WVS4 (Cmm2)

This crystal was built from WMoS4 (Cmm2) by replacing Mo by V.

How was it computed?
r2SCAN+D3(BJ): meta-GGA DFT (VASP), gave the structure
rev-vdW-DF2: plane-wave DFT (VASP), relaxed for itself
vdW-DF3-opt1: plane-wave DFT (Quantum ESPRESSO), relaxed for itself

Computing times, on virtual CPUs of a shared Intel Xeon server
Method | k-points | One run
r2SCAN+D3(BJ) (VASP) | 11×7×11 | not given
r2SCAN+D3(BJ) (GPAW) | 11×7×11 | 8.6 min on 8 CPUs
rev-vdW-DF2 (VASP) | 11×7×11 | not given
vdW-DF3-opt1 (Quantum ESPRESSO) | 11×7×11 | not given
rSCAN (GPAW) | 11×7×11 | 26 min on 2 CPUs
PBEsol+DMFT (w2dynamics) | 12×6×12 | not given
One run is the wall time to compute the 6-atom cell from scratch, at fixed geometry with those k-points, plus any analysis of its bands, orbitals and charges, which differs between methods. DMFT's k-points and times are for primitive cells, which can have fewer atoms, and one run covers its bands and all the iterations of its loop.

A machine-learned potential finds that this structure, once disturbed, distorts and gains at least 6 meV per atom. The formation energy's elemental references include the S8 molecule. vdW-DF3-opt1 is a nonlocal van der Waals functional of the third generation, whose exchange and kernel were fitted together to molecular dimers. The density of states is a broadened average over interpolated bands, and can be 20% or more from the value at the Fermi level itself.

What does the calculation predict?
Property | Method and value
Formation energy (eV/atom) | r2SCAN+D3(BJ) gives −1.006, rev-vdW-DF2 gives −0.991, vdW-DF3-opt1 gives −1.026
Volume per atom (Å³) | r2SCAN+D3(BJ) gives 17.61, rev-vdW-DF2 gives 17.56, vdW-DF3-opt1 gives 17.32
Density of states at E_F (states/eV per atom) | r2SCAN+D3(BJ) gives 0.43, rev-vdW-DF2 gives 0.50, vdW-DF3-opt1 gives 0.50

It has no band gap in r2SCAN+D3(BJ), and the states at the Fermi level are mainly V d and W d. The hybrid HSE06+D3(BJ) in the program VASP has no result, as it failed a test of convergence. Dynamical mean-field theory (PBEsol+DMFT in w2dynamics; U = 4.9 eV and J = 0.64 eV on V d; a static U of 3 eV on S p) describes the paramagnet at 600 K. Such results depend on U and J, and some true Mott insulators stay metals. The paramagnet is a Fermi liquid. It has a mass enhancement of 1.2 and no large unscreened d moment.

Where are the atoms?
The crystal is orthorhombic (Cmm2). Its primitive cell in fractional coordinates:
a, b, c = 3.177, 5.492, 6.261 Å; α, β, γ = 90°, 75.3°, 90°
S 0.1238 0.3392 0.7525
S 0.8762 0.3392 0.2475
S 0.3756 0.8262 0.2487
S 0.6244 0.8262 0.7513
V 0.5 0.4931 0
W 0 0.0033 0